TiCu5 (F-43m)

The starting structure is a calculated one from the Alexandria database (agm002190986).

Our DFT code relaxed the cell in r2SCAN, with our DFT code's soft PAW datasets, plane waves to 500 eV, Gaussian smearing of 0.1 eV. A copy was also relaxed with the hybrid HSE06 (our DFT code), PBEsol (our DFT code) and the machine-learned potential PET-OMAD-S.

Computing times, on virtual CPUs of a shared AMD EPYC server
Method | k-points | One run
r2SCAN (our DFT code) | 10×10×10 | 37 s on 1 CPU
r2SCAN (VASP) | 10×10×10 | not given
PBEsol (our DFT code) | 10×10×10 | 27 s on 1 CPU
r2SCAN+D3(BJ) (our DFT code) | 10×10×10 | 28 s on 1 CPU
HISS (our DFT code) | 8×8×8 | 61 s on 6 CPUs
HSE06 (our DFT code) | 8×8×8 | 51 s on 6 CPUs
PET-OMAD-S | n/a | under 1 s on 1 CPU
One run is the wall time to compute the 6-atom cell from scratch, at fixed geometry with those k-points, plus any analysis of its bands, orbitals and charges, which differs between methods.

HSE06 tends to make a metal's bands too wide and its moments too large, so a GGA is often nearer to measurement. The density of states is a broadened average over interpolated bands, and can be 20% or more from the value at the Fermi level itself.

{"space_group": "F-43m (No. 216)", "abc_angstrom": [6.693, 6.693, 6.693], "angles": [90, 90, 90], "sites": [["Ti", "4a", 0, 0, 0], ["Cu", "4c", 0.25, 0.25, 0.25], ["Cu", "16e", 0.1247, 0.1247, 0.6247]]}

At 0 K, PBEsol finds no imaginary vibration at the zone centre.

Formation energy (eV/atom): r2SCAN gives −0.019, HSE06 gives 0.047, PBEsol gives −0.022, PET-OMAD-S gives −0.041
Volume per atom (Å³): r2SCAN gives 12.49, HSE06 gives 12.86, PBEsol gives 12.34, PET-OMAD-S gives 12.31
Bulk modulus (GPa): PBEsol gives 161, PET-OMAD-S gives 151
Density of states at E_F (states/eV per atom): r2SCAN gives 0.67, HSE06 gives 0.49, PBEsol gives 0.70
Shear modulus (GPa): PBEsol gives 70, PET-OMAD-S gives 75
Debye temperature from elasticity (K): PBEsol gives 420, PET-OMAD-S gives 433
Highest phonon at Γ (cm⁻¹): PBEsol gives 402, PET-OMAD-S gives 407

It has no band gap in r2SCAN. It has none in HISS or HSE06 either. The force field EAM disagrees on the shear modulus, giving 48 GPa.